Relaxed structures: MgIrAgIn

One point defect at a time was put into MgIrAgIn: Ir vacancy; Ag-on-Ir antisite. The perfect cell has 32 atoms. Its lattice was held, and the atoms relaxed.

MgIrAgIn (F-43m), relaxed in r2SCAN+SOC:
{"group": "F-43m", "cell": {"a": 6.483}, "sites": [["Ag", "4c", 0.25, 0.25, 0.25], ["In", "4b", 0, 0, 0.5], ["Ir", "4d", 0.25, 0.25, 0.75], ["Mg", "4a", 0, 0, 0]]}

A neutral Ir vacancy in MgIrAgIn (F-43m), 32-atom cell, relaxed in r2SCAN:
{"group": "F-43m", "cell": {"a": 12.962}, "sites": [["Ag", "4a", 0, 0, 0], ["Ag", "4b", 0, 0, 0.5], ["Ag", "24g", 0.0009, 0.25, 0.25], ["In", "16e", 0.1249, 0.1249, 0.8751], ["In", "16e", 0.1256, 0.1256, 0.3744], ["Ir", "4c", 0.25, 0.25, 0.25], ["Ir", "24f", 0, 0, 0.2494], ["Mg", "16e", 0.1234, 0.1234, 0.6234], ["Mg", "16e", 0.125, 0.125, 0.125]]}

A neutral Ir vacancy in MgIrAgIn (F-43m), 32-atom cell, relaxed in PBEsol:
{"group": "F-43m", "cell": {"a": 12.898}, "sites": [["Ag", "4a", 0, 0, 0], ["Ag", "4b", 0, 0, 0.5], ["Ag", "24g", 0.0019, 0.25, 0.25], ["In", "16e", 0.1253, 0.1253, 0.3747], ["In", "16e", 0.1254, 0.1254, 0.8746], ["Ir", "4c", 0.25, 0.25, 0.25], ["Ir", "24f", 0, 0, 0.2494], ["Mg", "16e", 0.1244, 0.1244, 0.6244], ["Mg", "16e", 0.1248, 0.1248, 0.1248]]}

A neutral Ir vacancy in MgIrAgIn (F-43m), 32-atom cell, relaxed in r2SCAN+SOC:
{"group": "F-43m", "cell": {"a": 12.967}, "sites": [["Ag", "4a", 0, 0, 0], ["Ag", "4b", 0, 0, 0.5], ["Ag", "24g", 0.0009, 0.25, 0.25], ["In", "16e", 0.1247, 0.1247, 0.8753], ["In", "16e", 0.1256, 0.1256, 0.3744], ["Ir", "4c", 0.25, 0.25, 0.25], ["Ir", "24f", 0, 0, 0.2495], ["Mg", "16e", 0.1234, 0.1234, 0.6234], ["Mg", "16e", 0.125, 0.125, 0.125]]}

A neutral Ag-on-Ir antisite in MgIrAgIn (F-43m), 32-atom cell, relaxed in r2SCAN:
{"group": "F-43m", "cell": {"a": 12.962}, "sites": [["Ag", "4a", 0, 0, 0], ["Ag", "4b", 0, 0, 0.5], ["Ag", "4d", 0.25, 0.25, 0.75], ["Ag", "24g", 0.0005, 0.25, 0.75], ["In", "16e", 0.1225, 0.1225, 0.8775], ["In", "16e", 0.1258, 0.1258, 0.3741], ["Ir", "4c", 0.25, 0.25, 0.25], ["Ir", "24f", 0, 0, 0.25], ["Mg", "16e", 0.1216, 0.1216, 0.6216], ["Mg", "16e", 0.1255, 0.1255, 0.1255]]}

A neutral Ag-on-Ir antisite in MgIrAgIn (F-43m), 32-atom cell, relaxed in PBEsol:
{"group": "F-43m", "cell": {"a": 12.898}, "sites": [["Ag", "4a", 0, 0, 0], ["Ag", "4b", 0, 0, 0.5], ["Ag", "4d", 0.25, 0.25, 0.75], ["Ag", "24g", 0, 0.25, 0.25], ["In", "16e", 0.1228, 0.1228, 0.8772], ["In", "16e", 0.1257, 0.1257, 0.3743], ["Ir", "4c", 0.25, 0.25, 0.25], ["Ir", "24f", 0, 0, 0.2501], ["Mg", "16e", 0.1221, 0.1221, 0.6221], ["Mg", "16e", 0.1253, 0.1253, 0.1253]]}

A neutral Ag-on-Ir antisite in MgIrAgIn (F-43m), 32-atom cell, relaxed in r2SCAN+SOC:
{"group": "F-43m", "cell": {"a": 12.967}, "sites": [["Ag", "4a", 0, 0, 0], ["Ag", "4b", 0, 0, 0.5], ["Ag", "4d", 0.25, 0.25, 0.75], ["Ag", "24g", 0.0004, 0.25, 0.75], ["In", "16e", 0.1224, 0.1224, 0.8776], ["In", "16e", 0.1258, 0.1258, 0.3742], ["Ir", "4c", 0.25, 0.25, 0.25], ["Ir", "24f", 0, 0, 0.25], ["Mg", "16e", 0.1216, 0.1216, 0.6216], ["Mg", "16e", 0.1255, 0.1255, 0.1255]]}
